Relaxed structures: RhGe

Films of RhGe with (001) faces were cut to different thicknesses. Each has the bulk's composition, and bare surfaces. The in-plane lattice was held at the bulk's, and all atoms relaxed.

RhGe (P213), relaxed in PBEsol (GPAW):
{"group": "P2_13", "cell": {"a": 4.862}, "sites": [["Ge", "4a", 0.1626, 0.3374, 0.6626], ["Rh", "4a", 0.1279, 0.1279, 0.1279]]}

RhGe (P213), relaxed in PBE (CP2K):
{"group": "P2_13", "cell": {"a": 4.989}, "sites": [["Ge", "4a", 0.1677, 0.3323, 0.6677], ["Rh", "4a", 0.1142, 0.1142, 0.1142]]}

The (001) surface of RhGe (P213), 4.8 Å film, relaxed in PBEsol (GPAW):
8
Lattice="4.8629 0 0 0 4.8629 0 0 0 16.5689" pbc="T T F"
Ge 3.288 1.74 6.775
Rh 4.036 4.131 6.879
Ge 1.594 4.06 7.344
Rh 0.808 1.606 7.506
Rh 3.24 0.825 9.063
Ge 4.026 3.234 9.225
Rh 1.604 3.164 9.689
Ge 0.856 0.692 9.794

The (001) surface of RhGe (P213), 4.8 Å film, relaxed in PBE (CP2K):
8
Lattice="4.9897 0 0 0 4.9897 0 0 0 16.5689" pbc="T T F"
Ge 3.408 1.788 6.767
Rh 4.118 4.243 6.902
Ge 1.61 4.137 7.287
Rh 0.844 1.61 7.487
Rh 3.339 0.885 9.082
Ge 4.104 3.347 9.281
Rh 1.624 3.242 9.667
Ge 0.913 0.707 9.801

The (001) surface of RhGe (P213), 7.3 Å film, relaxed in PBEsol (GPAW):
12
Lattice="4.8629 0 0 0 4.8629 0 0 0 18.9902" pbc="T T F"
Ge 3.275 1.724 6.735
Rh 4.075 4.132 6.838
Ge 1.625 4.088 7.366
Rh 0.785 1.692 7.615
Rh 3.151 0.78 9.075
Ge 4.077 3.178 9.095
Ge 0.786 0.747 9.895
Rh 1.712 3.211 9.915
Rh 4.077 4.123 11.375
Ge 3.238 1.656 11.625
Rh 0.788 1.701 12.152
Ge 1.587 4.156 12.255

The (001) surface of RhGe (P213), 7.3 Å film, relaxed in PBE (CP2K):
12
Lattice="4.9897 0 0 0 4.9897 0 0 0 18.9902" pbc="T T F"
Ge 3.39 1.771 6.696
Rh 4.21 4.25 6.847
Ge 1.69 4.185 7.288
Rh 0.793 1.768 7.637
Rh 3.19 0.791 9.05
Ge 4.174 3.237 9.102
Ge 0.816 0.742 9.888
Rh 1.8 3.286 9.941
Rh 4.196 4.263 11.354
Ge 3.3 1.69 11.702
Rh 0.779 1.755 12.143
Ge 1.6 4.266 12.294

The (001) surface of RhGe (P213), 9.7 Å film, relaxed in PBEsol (GPAW):
16
Lattice="4.8629 0 0 0 4.8629 0 0 0 21.4115" pbc="T T F"
Ge 3.266 1.755 6.735
Rh 4.076 4.172 6.833
Ge 1.621 4.132 7.37
Rh 0.759 1.754 7.653
Rh 3.134 0.763 9.064
Ge 4.079 3.218 9.091
Ge 0.78 0.774 9.922
Rh 1.736 3.175 9.993
Rh 4.168 4.119 11.418
Ge 3.211 1.658 11.49
Rh 0.703 1.668 12.348
Ge 1.648 4.076 12.32
Rh 3.19 0.677 13.759
Ge 4.052 3.162 14.042
Rh 1.645 3.123 14.578
Ge 0.835 0.676 14.677

The (001) surface of RhGe (P213), 9.7 Å film, relaxed in PBE (CP2K):
16
Lattice="4.9897 0 0 0 4.9897 0 0 0 21.4115" pbc="T T F"
Ge 3.398 1.853 6.605
Rh 4.226 4.358 6.782
Ge 1.695 4.274 7.21
Rh 0.737 1.937 7.664
Rh 3.098 0.775 8.934
Ge 4.126 3.332 9.033
Ge 0.794 0.846 9.882
Rh 1.887 3.142 10.125
Rh 4.382 4.343 11.286
Ge 3.289 1.649 11.53
Ge 1.631 4.152 12.378
Rh 0.603 1.72 12.478
Rh 3.232 0.557 13.747
Ge 4.19 3.21 14.201
Rh 1.731 3.126 14.629
Ge 0.903 0.641 14.806
